Relaxed structures: SrTe

Hydrostatic pressure was applied to SrTe. The atoms and the lattice relaxed at each pressure.

SrTe (Pm-3m), unstable to distortion according to a learned potential, relaxed in HSE06 (VASP):
{"group": "Pm-3m", "cell": {"a": 4.068}, "sites": [["Sr", "1a", 0, 0, 0], ["Te", "1b", 0.5, 0.5, 0.5]]}

SrTe (Pm-3m), unstable to distortion according to a learned potential, relaxed in PBEsol (GPAW):
{"group": "Pm-3m", "cell": {"a": 4.015}, "sites": [["Sr", "1a", 0, 0, 0], ["Te", "1b", 0.5, 0.5, 0.5]]}

SrTe (Pm-3m), unstable to distortion according to a learned potential, relaxed in LDA (VASP):
{"group": "Pm-3m", "cell": {"a": 3.975}, "sites": [["Sr", "1a", 0, 0, 0], ["Te", "1b", 0.5, 0.5, 0.5]]}

SrTe (Pm-3m), unstable to distortion according to a learned potential, relaxed in TPSS (VASP):
{"group": "Pm-3m", "cell": {"a": 4.086}, "sites": [["Sr", "1a", 0, 0, 0], ["Te", "1b", 0.5, 0.5, 0.5]]}

SrTe (Pm-3m), at 1 GPa, relaxed in HSE06 (VASP):
{"group": "Pm-3m", "cell": {"a": 4.034}, "sites": [["Sr", "1a", 0, 0, 0], ["Te", "1b", 0.5, 0.5, 0.5]]}

SrTe (Pm-3m), at 1 GPa, relaxed in PBEsol (GPAW):
{"group": "Pm-3m", "cell": {"a": 3.983}, "sites": [["Sr", "1a", 0, 0, 0], ["Te", "1b", 0.5, 0.5, 0.5]]}

SrTe (Pm-3m), at 1 GPa, relaxed in r2SCAN (VASP):
{"group": "Pm-3m", "cell": {"a": 4.047}, "sites": [["Sr", "1a", 0, 0, 0], ["Te", "1b", 0.5, 0.5, 0.5]]}

SrTe (Pm-3m), at 1 GPa, relaxed in LDA (VASP):
{"group": "Pm-3m", "cell": {"a": 3.946}, "sites": [["Sr", "1a", 0, 0, 0], ["Te", "1b", 0.5, 0.5, 0.5]]}

SrTe (Pm-3m), at 1 GPa, relaxed in TPSS (VASP):
{"group": "Pm-3m", "cell": {"a": 4.05}, "sites": [["Sr", "1a", 0, 0, 0], ["Te", "1b", 0.5, 0.5, 0.5]]}

SrTe (Pm-3m), at 2 GPa, relaxed in HSE06 (VASP):
{"group": "Pm-3m", "cell": {"a": 4.004}, "sites": [["Sr", "1a", 0, 0, 0], ["Te", "1b", 0.5, 0.5, 0.5]]}

SrTe (Pm-3m), at 2 GPa, relaxed in PBEsol (GPAW):
{"group": "Pm-3m", "cell": {"a": 3.954}, "sites": [["Sr", "1a", 0, 0, 0], ["Te", "1b", 0.5, 0.5, 0.5]]}

SrTe (Pm-3m), at 2 GPa, relaxed in r2SCAN (VASP):
{"group": "Pm-3m", "cell": {"a": 4.017}, "sites": [["Sr", "1a", 0, 0, 0], ["Te", "1b", 0.5, 0.5, 0.5]]}

SrTe (Pm-3m), at 2 GPa, relaxed in LDA (VASP):
{"group": "Pm-3m", "cell": {"a": 3.919}, "sites": [["Sr", "1a", 0, 0, 0], ["Te", "1b", 0.5, 0.5, 0.5]]}

SrTe (Pm-3m), at 2 GPa, relaxed in TPSS (VASP):
{"group": "Pm-3m", "cell": {"a": 4.019}, "sites": [["Sr", "1a", 0, 0, 0], ["Te", "1b", 0.5, 0.5, 0.5]]}

SrTe (Pm-3m), at 3 GPa, relaxed in HSE06 (VASP):
{"group": "Pm-3m", "cell": {"a": 3.977}, "sites": [["Sr", "1a", 0, 0, 0], ["Te", "1b", 0.5, 0.5, 0.5]]}

SrTe (Pm-3m), at 3 GPa, relaxed in PBEsol (GPAW):
{"group": "Pm-3m", "cell": {"a": 3.928}, "sites": [["Sr", "1a", 0, 0, 0], ["Te", "1b", 0.5, 0.5, 0.5]]}

SrTe (Pm-3m), at 3 GPa, relaxed in r2SCAN (VASP):
{"group": "Pm-3m", "cell": {"a": 3.99}, "sites": [["Sr", "1a", 0, 0, 0], ["Te", "1b", 0.5, 0.5, 0.5]]}

SrTe (Pm-3m), at 3 GPa, relaxed in LDA (VASP):
{"group": "Pm-3m", "cell": {"a": 3.895}, "sites": [["Sr", "1a", 0, 0, 0], ["Te", "1b", 0.5, 0.5, 0.5]]}

SrTe (Pm-3m), at 3 GPa, relaxed in TPSS (VASP):
{"group": "Pm-3m", "cell": {"a": 3.99}, "sites": [["Sr", "1a", 0, 0, 0], ["Te", "1b", 0.5, 0.5, 0.5]]}
